Relaxed structures: Ti4C3Sb

The amount of P in Ti4C3Sb was varied, by putting it in place of one C atom (site 1 of 2) in cells of 48 and 16 atoms. In each cell the atoms and the lattice relaxed.

P substituting for C (site 1 of 2) in Ti4C3Sb (P63/mmc), 5.56% P, relaxed in r2SCAN (VASP):
{"group": "P-31m", "cell": {"a": 5.498, "c": 23.312}, "sites": [["C", "1b", 0, 0, 0.5], ["C", "2c", "1/3", "2/3", 0], ["C", "2d", "1/3", "2/3", 0.5], ["C", "6k", 0, 0.3332, 0.6076], ["C", "6k", 0, 0.3332, 0.8889], ["P", "1a", 0, 0, 0], ["Sb", "6k", 0, 0.333, 0.2519], ["Ti", "2e", 0, 0, 0.1548], ["Ti", "2e", 0, 0, 0.348], ["Ti", "4h", "1/3", "2/3", 0.1566], ["Ti", "4h", "1/3", "2/3", 0.348], ["Ti", "6k", 0, 0.3332, 0.4492], ["Ti", "6k", 0, 0.3574, 0.0552]]}

P substituting for C (site 1 of 2) in Ti4C3Sb (P63/mmc), 5.56% P, relaxed in PBEsol (GPAW):
{"group": "P-31m", "cell": {"a": 5.447, "c": 23.12}, "sites": [["C", "1b", 0, 0, 0.5], ["C", "2c", "1/3", "2/3", 0], ["C", "2d", "1/3", "2/3", 0.5], ["C", "6k", 0, 0.3322, 0.8893], ["C", "6k", 0, 0.3332, 0.6071], ["P", "1a", 0, 0, 0], ["Sb", "6k", 0, 0.3331, 0.252], ["Ti", "2e", 0, 0, 0.1552], ["Ti", "2e", 0, 0, 0.348], ["Ti", "4h", "1/3", "2/3", 0.1567], ["Ti", "4h", "1/3", "2/3", 0.348], ["Ti", "6k", 0, 0.3332, 0.4492], ["Ti", "6k", 0, 0.3571, 0.0553]]}

P substituting for C (site 1 of 2) in Ti4C3Sb (P63/mmc), 16.7% P, relaxed in r2SCAN (VASP):
16
Lattice="3.1842 0 0 -1.5921 2.7576 0 0 0 23.9031" pbc="T T T"
P 0 0 0
Ti 0 1.838 1.685
C 1.592 0.919 2.856
Ti 0 0 3.956
Sb 0 1.838 6.186
Ti 0 0 8.407
C 1.592 0.919 9.447
Ti 0 1.838 10.766
C 0 0 11.952
Ti 1.592 0.919 13.137
C 0 1.838 14.456
Ti 0 0 15.496
Sb 1.592 0.919 17.717
Ti 0 0 19.947
C 0 1.838 21.048
Ti 1.592 0.919 22.218

P substituting for C (site 1 of 2) in Ti4C3Sb (P63/mmc), 16.7% P, relaxed in PBEsol (GPAW):
16
Lattice="3.1507 0 0 -1.5753 2.7286 0 0 0 23.757" pbc="T T T"
P 0 0 0
Ti 0 1.819 1.689
C 1.575 0.91 2.847
Ti 0 0 3.948
Sb 0 1.819 6.159
Ti 0 0 8.361
C 1.575 0.91 9.405
Ti 0 1.819 10.701
C 0 0 11.879
Ti 1.575 0.91 13.056
C 0 1.819 14.352
Ti 0 0 15.396
Sb 1.575 0.91 17.598
Ti 0 0 19.809
C 0 1.819 20.91
Ti 1.575 0.91 22.068
